Relaxed structures: Rb3TeF

In Rb3TeF, one Te atom in 7 was replaced by As or Sb. All runs used one cell of 35 atoms, in which the atoms and the lattice relaxed.

As substituting for Te in Rb3TeF (Pm-3m), 1 in 7, spin-polarized, relaxed in r2SCAN:
{"group": "R-3", "cell": {"a": 20.622, "c": 9.571}, "sites": [["As", "3a", 0, 0, 0], ["F", "3b", 0, 0, 0.5], ["F", "18f", 0.0477, 0.2378, 0.1662], ["Rb", "9e", 0, 0.5, 0], ["Rb", "18f", 0.0238, 0.1181, 0.3318], ["Rb", "18f", 0.024, 0.6189, 0.3334], ["Rb", "18f", 0.0708, 0.8578, 0.0001], ["Te", "18f", 0.0478, 0.2383, 0.6672]]}

As substituting for Te in Rb3TeF (Pm-3m), 1 in 7, spin-polarized, relaxed in PBEsol:
{"group": "R-3", "cell": {"a": 20.427, "c": 9.467}, "sites": [["As", "3a", 0, 0, 0], ["F", "3b", 0, 0, 0.5], ["F", "18f", 0.0477, 0.238, 0.1666], ["Rb", "9e", 0, 0.5, 0], ["Rb", "18f", 0.0237, 0.1183, 0.3318], ["Rb", "18f", 0.0238, 0.6188, 0.3337], ["Rb", "18f", 0.0708, 0.8579, 0.0002], ["Te", "18f", 0.0479, 0.2382, 0.667]]}

Sb substituting for Te in Rb3TeF (Pm-3m), 1 in 7, spin-polarized, relaxed in r2SCAN:
{"group": "R-3", "cell": {"a": 20.692, "c": 9.606}, "sites": [["F", "3b", 0, 0, 0.5], ["F", "18f", 0.0478, 0.2384, 0.1666], ["Rb", "9e", 0, 0.5, 0], ["Rb", "18f", 0.024, 0.1196, 0.3355], ["Rb", "18f", 0.0241, 0.6192, 0.333], ["Rb", "18f", 0.0719, 0.8559, 0], ["Sb", "3a", 0, 0, 0], ["Te", "18f", 0.0477, 0.2387, 0.6671]]}

Sb substituting for Te in Rb3TeF (Pm-3m), 1 in 7, spin-polarized, relaxed in PBEsol:
{"group": "R-3", "cell": {"a": 20.494, "c": 9.496}, "sites": [["F", "3b", 0, 0, 0.5], ["F", "18f", 0.0478, 0.2386, 0.167], ["Rb", "9e", 0, 0.5, 0], ["Rb", "18f", 0.0239, 0.6191, 0.3331], ["Rb", "18f", 0.0239, 0.1197, 0.3352], ["Rb", "18f", 0.0718, 0.8562, 0.0001], ["Sb", "3a", 0, 0, 0], ["Te", "18f", 0.0478, 0.2385, 0.6668]]}
